Crystal record: Pb4S2SeTe (P3m1)

Pb4S2SeTe was modelled from Cd4S2SeTe (P3m1; itself made from CdS by substitution) by replacing Cd by Pb.

How was it computed?
We optimised the atoms and lattice with plane-wave PBEsol in VASP, keeping the symmetry. We then ran the hybrid HSE06 (VASP) on the result. For comparison we relaxed it with the machine-learned potential PET-OMat-S.

Computing times, on virtual CPUs of a shared server
Method | k-points | One run
PBEsol (VASP) | 7×7×2 | not given
r2SCAN (GPAW) | 7×7×2 | 6.8 min on 6 CPUs
HSE06 (VASP) | 4×4×1 | not given
PET-OMat-S | n/a | under 1 s on 1 CPU
One run is the wall time to compute the 8-atom cell from scratch, at fixed geometry with those k-points, plus any analysis of its bands, orbitals and charges, which differs between methods.

The cell's proportions changed by 32% as it relaxed. The HSE06 k-mesh misses a band edge, which was reached by a step of 0.42 eV along the PBEsol bands. Spin-orbit coupling is left out of the properties listed below, though the crystal holds Pb and Te. The formation energy's elemental references include the S8 molecule.

Where are the atoms?
data_Pb4S2SeTe
_symmetry_space_group_name_H-M 'P3m1'
_symmetry_Int_Tables_number 156
_cell_length_a 5.095
_cell_length_b 5.095
_cell_length_c 12.689
_cell_angle_alpha 90
_cell_angle_beta 90
_cell_angle_gamma 120
loop_
_atom_site_label
_atom_site_fract_x
_atom_site_fract_y
_atom_site_fract_z
S1 0 0 0.197
S2 0 0 0.7232
Se1 0.3333 0.6667 0.9591
Pb1 0.3333 0.6667 0.2079
Pb2 0 0 0.9789
Pb3 0.3333 0.6667 0.732
Pb4 0 0 0.5043
Te1 0.3333 0.6667 0.4517

What does the calculation predict?
Band gap (eV): PBEsol gives 0.83, HSE06 gives 1.37
Formation energy (eV/atom): PBEsol gives −0.328, PET-OMat-S gives −0.408
Volume per atom (Å³): PBEsol gives 35.66, PET-OMat-S gives 37.64
Bulk modulus (GPa): PET-OMat-S gives 30

In PBEsol the gap is indirect; the valence edge is mainly Te p and Pb s; the conduction edge is mainly Pb p.

What is known of its stability?
The polar vibrations of monochalcogenides of Ge, Sn or Pb are sensitive to the pseudopotential, the basis and, with a narrow gap or none, the k-mesh. Under one functional, two programs can differ on them by tens of cm⁻¹, and even on whether the cell is stable, so a difference between methods needn't come from the functional. At 0 K, PBEsol finds no imaginary vibration at the zone centre.